Relaxed structures: Mg2PdAu8

Films of Mg2PdAu8 with (110) faces were cut to different thicknesses. Each has the bulk's composition, and bare surfaces. Indices refer to the conventional cell of the ordered crystal (C2/m). The in-plane lattice was held at the bulk's, and all atoms relaxed.

The (110) surface of Mg2PdAu8 (C2/m), 3.9 Å film, relaxed in r2SCAN (doubtful: the cells may differ in a second way, such as a distortion that only some of them made, so their differences needn't come from the stated change):
11
Lattice="6.5089 0.0019 0 -2.0161 7.3963 0 0 0 16.5198" pbc="T T F"
Au 5.18 3.287 6.957
Au 0.708 5.108 7.097
Mg 4.666 5.969 7.142
Au 2.344 0.407 7.249
Au 2.02 2.965 8.047
Pd 0 1.118 8.26
Au 2.473 6.668 8.473
Au 4.166 1.83 9.271
Mg -0.172 3.664 9.378
Au 3.785 4.525 9.423
Au -0.687 6.347 9.563

The (110) surface of Mg2PdAu8 (C2/m), 3.9 Å film, relaxed in PBEsol:
11
Lattice="6.4592 0.0001 0 -2.0027 7.332 0 0 0 16.5198" pbc="T T F"
Au -0.007 7.297 6.884
Mg 4.012 5.998 7.016
Au 5.249 3.54 7.293
Au 1.187 4.899 7.258
Au 2.34 2.452 7.848
Pd 0 1.108 8.26
Au 2.116 7.096 8.672
Au -0.793 6.008 9.226
Au 3.27 4.648 9.262
Mg 0.444 3.549 9.504
Au 4.463 2.251 9.636

The (110) surface of Mg2PdAu8 (C2/m), 7.8 Å film, relaxed in r2SCAN:
22
Lattice="6.5089 0.0019 0 -2.0161 7.3963 0 0 0 20.3949" pbc="T T F"
Au -0.147 7.303 6.627
Mg 3.928 6.132 7.015
Au 1.203 4.865 7.252
Au 5.19 3.634 7.61
Au 2.542 2.442 7.801
Pd 0.036 1.213 8.211
Au 4.028 0.018 8.411
Au -0.688 6.114 9.068
Au 3.17 4.812 9.307
Mg 0.643 3.476 9.724
Au 4.591 2.231 10
Au 1.919 1.124 10.395
Mg 3.851 7.275 10.671
Au 1.324 5.938 11.087
Au 5.182 4.637 11.327
Au 2.481 3.336 11.983
Pd -0.035 2.139 12.184
Au 3.968 0.913 12.594
Au -0.697 7.117 12.785
Au 3.291 5.886 13.143
Mg 0.566 4.619 13.38
Au 4.641 3.448 13.768

The (110) surface of Mg2PdAu8 (C2/m), 7.8 Å film, relaxed in PBEsol:
22
Lattice="6.4592 0.0001 0 -2.0027 7.332 0 0 0 20.3949" pbc="T T F"
Au -0.127 7.238 6.667
Mg 3.874 6.073 7.005
Au 1.184 4.801 7.276
Au 5.14 3.579 7.625
Au 2.532 2.398 7.822
Pd 0.024 1.189 8.231
Au 1.976 7.321 8.482
Au -0.689 6.04 9.06
Au 3.151 4.759 9.311
Mg 0.63 3.442 9.718
Au 4.539 2.23 10.011
Au 1.92 1.093 10.384
Mg 3.826 7.213 10.677
Au 1.305 5.896 11.084
Au 5.146 4.616 11.335
Au 2.48 3.334 11.913
Pd -0.024 2.134 12.164
Au 3.927 0.926 12.573
Au -0.684 7.076 12.77
Au 3.273 5.854 13.119
Mg 0.582 4.582 13.39
Au 4.583 3.418 13.728

The (110) surface of Mg2PdAu8 (C2/m), 11.6 Å film, relaxed in r2SCAN:
33
Lattice="6.5089 0.0019 0 -2.0161 7.3963 0 0 0 24.2699" pbc="T T F"
Au -0.156 7.286 6.631
Mg 3.92 6.11 6.966
Au 1.204 4.864 7.223
Au 5.17 3.625 7.584
Au 2.551 2.446 7.78
Pd 0.031 1.22 8.179
Au 4.041 0.038 8.381
Au -0.714 6.061 9.06
Au 3.167 4.843 9.289
Mg 0.631 3.499 9.661
Au 4.636 2.246 10.007
Au 1.914 1.077 10.337
Mg 3.858 7.265 10.674
Au 1.277 5.922 11.095
Au 5.186 4.685 11.447
Au 2.557 3.451 11.765
Pd 0.001 2.235 12.135
Au 3.954 1.021 12.505
Au -0.691 7.184 12.823
Au 3.217 5.947 13.175
Mg 0.636 4.603 13.596
Au 4.596 3.395 13.933
Au 1.874 2.226 14.263
Mg 5.879 0.973 14.609
Au 1.327 7.025 14.98
Au -1.301 5.805 15.21
Au 2.469 4.434 15.889
Pd -0.03 3.25 16.091
Au 3.959 2.026 16.49
Au 1.34 0.847 16.686
Au 3.29 7.005 17.047
Mg 0.574 5.758 17.303
Au 4.65 4.582 17.639

The (110) surface of Mg2PdAu8 (C2/m), 11.6 Å film, relaxed in PBEsol:
33
Lattice="6.4592 0.0001 0 -2.0027 7.332 0 0 0 24.2699" pbc="T T F"
Au -0.129 7.226 6.69
Mg 3.87 6.057 6.979
Au 1.188 4.801 7.264
Au 5.133 3.57 7.616
Au 2.541 2.399 7.821
Pd 0.02 1.187 8.219
Au 1.988 7.33 8.477
Au -0.708 5.995 9.07
Au 3.155 4.775 9.3
Mg 0.623 3.46 9.682
Au 4.577 2.24 10.026
Au 1.91 1.055 10.356
Mg 3.831 7.196 10.696
Au 1.27 5.877 11.091
Au 5.135 4.649 11.45
Au 2.539 3.421 11.769
Pd 0 2.215 12.135
Au 3.92 1.01 12.501
Au -0.678 7.114 12.82
Au 3.186 5.886 13.179
Mg 0.626 4.567 13.574
Au 4.55 3.376 13.914
Au 1.882 2.191 14.244
Mg 5.836 0.971 14.588
Au 1.301 6.988 14.97
Au -1.295 5.768 15.2
Au 2.469 4.433 15.793
Pd -0.02 3.244 16.051
Au 3.918 2.032 16.448
Au 1.326 0.861 16.654
Au 3.269 6.963 17.006
Mg 0.586 5.706 17.291
Au 4.586 4.537 17.58
